Relaxed structures: PtNi2Cu3Al6

One point defect at a time was put into PtNi2Cu3Al6: Al vacancy (site 1 of 6); Ni-on-Cu antisite (next to 8 Al, 5 Cu and 1 Ni). The perfect cell has 48 atoms. Its lattice was held, and the atoms relaxed.

A neutral Al vacancy (site 1 of 6) in PtNi2Cu3Al6 (P4mm), 48-atom cell, relaxed in r2SCAN:
{"group": "I4mm", "cell": {"a": 5.854, "c": 35.721}, "sites": [["Al", "2a", 0, 0, 0.0375], ["Al", "2a", 0, 0, 0.122], ["Al", "2a", 0, 0, 0.2171], ["Al", "2a", 0, 0, 0.2959], ["Al", "2a", 0, 0, 0.374], ["Al", "2a", 0, 0, 0.452], ["Al", "2a", 0, 0, 0.5367], ["Al", "2a", 0, 0, 0.6233], ["Al", "2a", 0, 0, 0.7128], ["Al", "2a", 0, 0, 0.8723], ["Al", "2a", 0, 0, 0.9514], ["Al", "4b", 0, 0.5, 0.0372], ["Al", "4b", 0, 0.5, 0.1227], ["Al", "4b", 0, 0.5, 0.216], ["Al", "4b", 0, 0.5, 0.2983], ["Al", "4b", 0, 0.5, 0.3744], ["Al", "4b", 0, 0.5, 0.4519], ["Cu", "8c", 0.2267, 0.2267, 0.7595], ["Cu", "8c", 0.248, 0.248, 0.5789], ["Cu", "8c", 0.2487, 0.2487, 0.9953], ["Ni", "8c", 0.2474, 0.2474, 0.3356], ["Ni", "8c", 0.2498, 0.2498, 0.914], ["Pt", "8c", 0.248, 0.248, 0.1683]]}

A neutral Al vacancy (site 1 of 6) in PtNi2Cu3Al6 (P4mm), 48-atom cell, relaxed in PBEsol:
{"group": "I4mm", "cell": {"a": 5.849, "c": 35.679}, "sites": [["Al", "2a", 0, 0, 0.0377], ["Al", "2a", 0, 0, 0.1221], ["Al", "2a", 0, 0, 0.2173], ["Al", "2a", 0, 0, 0.2956], ["Al", "2a", 0, 0, 0.3739], ["Al", "2a", 0, 0, 0.4519], ["Al", "2a", 0, 0, 0.5366], ["Al", "2a", 0, 0, 0.6235], ["Al", "2a", 0, 0, 0.7128], ["Al", "2a", 0, 0, 0.8719], ["Al", "2a", 0, 0, 0.9512], ["Al", "4b", 0, 0.5, 0.0372], ["Al", "4b", 0, 0.5, 0.1229], ["Al", "4b", 0, 0.5, 0.2162], ["Al", "4b", 0, 0.5, 0.2982], ["Al", "4b", 0, 0.5, 0.3743], ["Al", "4b", 0, 0.5, 0.4518], ["Cu", "8c", 0.2248, 0.2248, 0.7597], ["Cu", "8c", 0.2476, 0.2476, 0.5791], ["Cu", "8c", 0.2484, 0.2484, 0.9952], ["Ni", "8c", 0.2472, 0.2472, 0.3354], ["Ni", "8c", 0.2496, 0.2496, 0.9139], ["Pt", "8c", 0.2479, 0.2479, 0.1684]]}

A neutral Ni-on-Cu antisite (next to 8 Al, 5 Cu and 1 Ni) in PtNi2Cu3Al6 (P4mm), 48-atom cell, relaxed in r2SCAN:
{"group": "I4mm", "cell": {"a": 5.854, "c": 35.721}, "sites": [["Al", "8c", 0.2462, 0.2462, 0.7037], ["Al", "8c", 0.2472, 0.2472, 0.7861], ["Al", "8c", 0.2491, 0.2491, 0.1261], ["Al", "8c", 0.2498, 0.2498, 0.871], ["Al", "8c", 0.2499, 0.2499, 0.4644], ["Al", "8c", 0.2499, 0.2499, 0.5486], ["Cu", "2a", 0, 0, 0.0066], ["Cu", "2a", 0, 0, 0.2459], ["Cu", "2a", 0, 0, 0.3266], ["Cu", "2a", 0, 0, 0.5066], ["Cu", "2a", 0, 0, 0.8274], ["Cu", "4b", 0, 0.5, 0.0076], ["Cu", "4b", 0, 0.5, 0.2453], ["Cu", "4b", 0, 0.5, 0.3283], ["Ni", "2a", 0, 0, 0.0864], ["Ni", "2a", 0, 0, 0.1668], ["Ni", "2a", 0, 0, 0.5864], ["Ni", "2a", 0, 0, 0.6652], ["Ni", "2a", 0, 0, 0.7468], ["Ni", "4b", 0, 0.5, 0.0865], ["Ni", "4b", 0, 0.5, 0.1651], ["Pt", "2a", 0, 0, 0.4226], ["Pt", "2a", 0, 0, 0.9229], ["Pt", "4b", 0, 0.5, 0.4122]]}

A neutral Ni-on-Cu antisite (next to 8 Al, 5 Cu and 1 Ni) in PtNi2Cu3Al6 (P4mm), 48-atom cell, relaxed in PBEsol:
{"group": "I4mm", "cell": {"a": 5.849, "c": 35.679}, "sites": [["Al", "8c", 0.246, 0.246, 0.7038], ["Al", "8c", 0.2475, 0.2475, 0.7863], ["Al", "8c", 0.2491, 0.2491, 0.1261], ["Al", "8c", 0.2496, 0.2496, 0.8712], ["Al", "8c", 0.2496, 0.2496, 0.4642], ["Al", "8c", 0.25, 0.25, 0.0485], ["Cu", "2a", 0, 0, 0.0063], ["Cu", "2a", 0, 0, 0.2458], ["Cu", "2a", 0, 0, 0.3269], ["Cu", "2a", 0, 0, 0.5065], ["Cu", "2a", 0, 0, 0.8275], ["Cu", "4b", 0, 0.5, 0.0074], ["Cu", "4b", 0, 0.5, 0.2453], ["Cu", "4b", 0, 0.5, 0.3286], ["Ni", "2a", 0, 0, 0.0864], ["Ni", "2a", 0, 0, 0.1669], ["Ni", "2a", 0, 0, 0.5863], ["Ni", "2a", 0, 0, 0.6651], ["Ni", "2a", 0, 0, 0.747], ["Ni", "4b", 0, 0.5, 0.0865], ["Ni", "4b", 0, 0.5, 0.1651], ["Pt", "2a", 0, 0, 0.4219], ["Pt", "2a", 0, 0, 0.9224], ["Pt", "4b", 0, 0.5, 0.4128]]}
